Relaxed structures: NaAgF2

The amount of O in NaAgF2 was varied, by putting it in place of one F atom (site 5 of 6) in cells of 24 and 12 atoms. In each cell the atoms and the lattice relaxed.

O substituting for F (site 5 of 6) in NaAgF2 (Pm), 8.33% O, spin-polarized, relaxed in PBEsol (VASP):
24
Lattice="0 -6.5449 0 5.6734 -3.2725 -0.0313 -0.0411 3.2725 8.6279" pbc="T T T"
Ag 0.058 -6.448 0.002
Ag 2.688 -4.909 0.044
Ag 0.058 -3.369 0.002
Ag 2.765 -1.636 0.066
F 4.798 -4.909 1.457
F 4.796 -8.181 1.621
F 1.939 -6.529 1.654
F 1.939 -3.288 1.654
Na 3.837 -6.524 2.908
Na 3.837 -3.293 2.908
Na 0.974 -1.636 2.876
Na 1.037 -4.909 2.979
F 0.083 -3.248 4.195
F 0.083 -0.025 4.195
F 2.828 -1.636 4.264
O 2.961 -4.909 4.393
Ag 4.568 -4.909 5.569
Na 1.857 -3.289 5.65
Na 1.857 0.017 5.65
Ag 4.647 -1.636 5.662
F 0.705 -1.636 6.776
F 0.836 1.636 7.046
F 3.586 -3.255 7.198
F 3.586 -0.018 7.198

O substituting for F (site 5 of 6) in NaAgF2 (Pm), 16.7% O, spin-polarized, relaxed in PBEsol (VASP):
12
Lattice="0 -3.2012 0 -5.7088 0 0.0936 0.1321 0 -8.7429" pbc="T T T"
Ag -2.896 -1.601 -8.615
F -0.729 -1.601 -7.177
F -3.615 0 -6.974
Na -1.688 0 -5.776
Na -4.558 -1.601 -5.673
F -5.501 0 -4.412
O -2.647 -1.601 -4.246
Ag -1.053 -1.601 -3.047
Na -3.79 0 -2.921
F -4.998 -1.601 -1.731
F -2.082 0 -1.323
Ag -5.613 0 0.092
